Relaxed structures: SrPtAs

Films of SrPtAs with (11-20) faces were cut to different thicknesses. Each has the bulk's composition, and bare surfaces. Indices refer to the conventional cell of the ordered crystal (P63/mmc). The in-plane lattice was held at the bulk's, and all atoms relaxed.

The (11-20) surface of SrPtAs (P63/mmc), 6.4 Å film, relaxed in PBE:
18
Lattice="9.0988 0 0 0 7.44 0 0 0 17.2955" pbc="T T F"
As 2.275 1.246 6.419
As 6.824 6.194 6.419
Sr 0 3.72 6.523
Sr 4.549 3.72 6.523
Pt 6.824 1.158 6.804
Pt 2.275 6.282 6.804
Sr 0 0 8.648
Sr 4.549 0 8.648
Pt 2.275 2.299 8.648
As 6.824 2.699 8.648
As 2.275 4.741 8.648
Pt 6.824 5.141 8.648
Pt 6.824 1.158 10.492
Pt 2.275 6.282 10.492
Sr 0 3.72 10.772
Sr 4.549 3.72 10.772
As 2.275 1.246 10.877
As 6.824 6.194 10.877

The (11-20) surface of SrPtAs (P63/mmc), 8.6 Å film, relaxed in PBE:
24
Lattice="9.0988 0 0 0 7.44 0 0 0 19.4432" pbc="T T F"
As 2.275 1.195 6.304
As 6.824 6.245 6.304
Sr 0 3.72 6.628
Sr 4.549 3.72 6.628
Pt 6.824 1.173 6.859
Pt 2.275 6.267 6.859
Pt 2.275 2.341 8.459
Pt 6.824 5.099 8.459
Sr 0 0 8.574
Sr 4.549 0 8.574
As 6.824 2.597 8.801
As 2.275 4.843 8.801
As 2.275 1.123 10.642
As 6.824 6.317 10.642
Sr 0 3.72 10.869
Sr 4.549 3.72 10.869
Pt 6.824 1.379 10.985
Pt 2.275 6.061 10.985
Pt 2.275 2.547 12.584
Pt 6.824 4.893 12.584
Sr 0 0 12.815
Sr 4.549 0 12.815
As 6.824 2.525 13.139
As 2.275 4.915 13.139

The (11-20) surface of SrPtAs (P63/mmc), 10.7 Å film, relaxed in PBE:
30
Lattice="9.0988 0 0 0 7.44 0 0 0 21.591" pbc="T T F"
As 2.275 1.204 6.285
As 6.824 6.236 6.285
Sr 0 3.72 6.57
Sr 4.549 3.72 6.57
Pt 6.824 1.149 6.888
Pt 2.275 6.291 6.888
Pt 2.275 2.343 8.451
Pt 6.824 5.097 8.451
Sr 0 0 8.643
Sr 4.549 0 8.643
As 6.824 2.644 8.76
As 2.275 4.796 8.76
Pt 6.824 1.231 10.795
As 2.275 1.287 10.795
Sr 0 3.72 10.795
Sr 4.549 3.72 10.795
Pt 2.275 6.209 10.795
As 6.824 6.153 10.795
As 6.824 2.644 12.831
As 2.275 4.796 12.831
Sr 0 0 12.948
Sr 4.549 0 12.948
Pt 2.275 2.343 13.14
Pt 6.824 5.097 13.14
Pt 6.824 1.149 14.703
Pt 2.275 6.291 14.703
Sr 0 3.72 15.021
Sr 4.549 3.72 15.021
As 2.275 1.204 15.306
As 6.824 6.236 15.306
